Relaxed structures: Mg2Zn3S2Se3

In Mg2Zn3S2Se3, every Zn atom was replaced by Be or Cd. Each began in the structure of Mg2Zn3S2Se3, and the atoms and the lattice relaxed within its symmetry.

Mg2Zn3S2Se3 (R3m), relaxed in BEEF-vdW (VASP):
{"group": "R3m", "cell": {"a": 4.061, "c": 49.863}, "sites": [["Mg", "3a", 0, 0, 0.1989], ["Mg", "3a", 0, 0, 0.8], ["S", "3a", 0, 0, 0.1494], ["S", "3a", 0, 0, 0.3495], ["Se", "3a", 0, 0, 0.5517], ["Se", "3a", 0, 0, 0.7478], ["Se", "3a", 0, 0, 0.952], ["Zn", "3a", 0, 0, 0.0021], ["Zn", "3a", 0, 0, 0.397], ["Zn", "3a", 0, 0, 0.6017]]}

Mg2Be3S2Se3 (R3m), relaxed in PBEsol (our DFT code):
{"group": "R3m", "cell": {"a": 3.742, "c": 47.123}, "sites": [["Be", "3a", 0, 0, 0.3936], ["Be", "3a", 0, 0, 0.608], ["Be", "3a", 0, 0, 0.9983], ["Mg", "3a", 0, 0, 0.2047], ["Mg", "3a", 0, 0, 0.7985], ["S", "3a", 0, 0, 0.6521], ["S", "3a", 0, 0, 0.85], ["Se", "3a", 0, 0, 0.0453], ["Se", "3a", 0, 0, 0.2591], ["Se", "3a", 0, 0, 0.4403]]}

Mg2Be3S2Se3 (R3m), relaxed in BEEF-vdW (VASP):
{"group": "R3m", "cell": {"a": 3.796, "c": 47.484}, "sites": [["Be", "3a", 0, 0, 0.394], ["Be", "3a", 0, 0, 0.6078], ["Be", "3a", 0, 0, 0.9984], ["Mg", "3a", 0, 0, 0.2041], ["Mg", "3a", 0, 0, 0.7986], ["S", "3a", 0, 0, 0.6519], ["S", "3a", 0, 0, 0.8501], ["Se", "3a", 0, 0, 0.0455], ["Se", "3a", 0, 0, 0.2586], ["Se", "3a", 0, 0, 0.4409]]}

Mg2Cd3S2Se3 (R3m), relaxed in PBEsol (our DFT code):
{"group": "R3m", "cell": {"a": 4.185, "c": 51.213}, "sites": [["Cd", "3a", 0, 0, 0.0021], ["Cd", "3a", 0, 0, 0.3999], ["Cd", "3a", 0, 0, 0.5983], ["Mg", "3a", 0, 0, 0.1971], ["Mg", "3a", 0, 0, 0.8025], ["S", "3a", 0, 0, 0.1493], ["S", "3a", 0, 0, 0.3508], ["Se", "3a", 0, 0, 0.547], ["Se", "3a", 0, 0, 0.7523], ["Se", "3a", 0, 0, 0.9507]]}

Mg2Cd3S2Se3 (R3m), relaxed in BEEF-vdW (VASP):
{"group": "R3m", "cell": {"a": 4.265, "c": 52.398}, "sites": [["Cd", "3a", 0, 0, 0.002], ["Cd", "3a", 0, 0, 0.4005], ["Cd", "3a", 0, 0, 0.5975], ["Mg", "3a", 0, 0, 0.1965], ["Mg", "3a", 0, 0, 0.803], ["S", "3a", 0, 0, 0.1494], ["S", "3a", 0, 0, 0.3513], ["Se", "3a", 0, 0, 0.5459], ["Se", "3a", 0, 0, 0.7534], ["Se", "3a", 0, 0, 0.9504]]}

Mg2Cd3S2Se3 (R3m), held on the lattice of Mg2Zn3S2Se3, relaxed in r2SCAN (our DFT code):
{"group": "R3m", "cell": {"a": 4.0, "c": 49.214}, "sites": [["Cd", "3a", 0, 0, 0.403], ["Cd", "3a", 0, 0, 0.5996], ["Cd", "3a", 0, 0, 0.998], ["Mg", "3a", 0, 0, 0.1965], ["Mg", "3a", 0, 0, 0.8035], ["S", "3a", 0, 0, 0.6488], ["S", "3a", 0, 0, 0.851], ["Se", "3a", 0, 0, 0.0493], ["Se", "3a", 0, 0, 0.246], ["Se", "3a", 0, 0, 0.4542]]}

Mg2Cd3S2Se3 (R3m), held on the lattice of Mg2Zn3S2Se3, relaxed in PBEsol (our DFT code):
{"group": "R3m", "cell": {"a": 3.98, "c": 49.072}, "sites": [["Cd", "3a", 0, 0, 0.0021], ["Cd", "3a", 0, 0, 0.4001], ["Cd", "3a", 0, 0, 0.5973], ["Mg", "3a", 0, 0, 0.1965], ["Mg", "3a", 0, 0, 0.8034], ["S", "3a", 0, 0, 0.1488], ["S", "3a", 0, 0, 0.3511], ["Se", "3a", 0, 0, 0.5462], ["Se", "3a", 0, 0, 0.7537], ["Se", "3a", 0, 0, 0.9509]]}

Mg2Cd3S2Se3 (R3m), held on the lattice of Mg2Zn3S2Se3, relaxed in BEEF-vdW (VASP):
{"group": "R3m", "cell": {"a": 4.061, "c": 49.867}, "sites": [["Cd", "3a", 0, 0, 0.4033], ["Cd", "3a", 0, 0, 0.5993], ["Cd", "3a", 0, 0, 0.9979], ["Mg", "3a", 0, 0, 0.1961], ["Mg", "3a", 0, 0, 0.8037], ["S", "3a", 0, 0, 0.6487], ["S", "3a", 0, 0, 0.851], ["Se", "3a", 0, 0, 0.0495], ["Se", "3a", 0, 0, 0.2456], ["Se", "3a", 0, 0, 0.4548]]}
